TaIr2 (P6422)

TaIr2 was modelled from TaRu2 (P6422; itself made from WAl2 by substitution) by replacing Ru by Ir.

We optimised the atoms and lattice with plane-wave r2SCAN in VASP, keeping the symmetry. For comparison we relaxed it with PBEsol (VASP), the machine-learned potential PET-MAD-S 1.6 and LAK (VASP).

Computing times, on virtual CPUs of a shared Intel Xeon server
Method | k-points | One run
r2SCAN (VASP) | 7×7×5 | not given
r2SCAN (GPAW) | 7×7×5 | 2.2 min on 8 CPUs
PBEsol (VASP) | 7×7×5 | not given
LAK (VASP) | 7×7×5 | not given
PET-MAD-S 1.6 | n/a | under 1 s on 1 CPU
One run is the wall time to compute the 9-atom cell from scratch, at fixed geometry with those k-points, plus any analysis of its bands, orbitals and charges, which differs between methods.

A machine-learned potential finds that this structure, once disturbed, distorts and gains at least 90 meV per atom. The density of states is a broadened average over interpolated bands, and can be 20% or more from the value at the Fermi level itself.

Property | r2SCAN | PBEsol | PET-MAD-S 1.6 | LAK
Formation energy (eV/atom) | −0.442 | −0.385 | −0.479 | −0.508
Volume per atom (Å³) | 15.67 | 15.42 | 15.66 | 16.06
Density of states at E_F (states/eV per atom) | 0.89 | 0.93 | n/a | 0.91

It has no band gap in r2SCAN, and the states at the Fermi level are mainly Ir d.

At 0 K, PET-MAD-S 1.6 finds it unstable against strain.

The crystal is hexagonal (P6422). Its primitive cell in POSCAR format:
TaIr2
1.0
4.8683 0 0
-2.4342 4.2161 0
0 0 6.8691
Ir Ta
6 3
Direct
0.8304 0.6609 0.5
0.1696 0.8304 0.1667
0.6609 0.8304 0.8333
0.1696 0.3391 0.5
0.8304 0.1696 0.1667
0.3391 0.1696 0.8333
0 0.5 0.8333
0.5 0.5 0.1667
0.5 0 0.5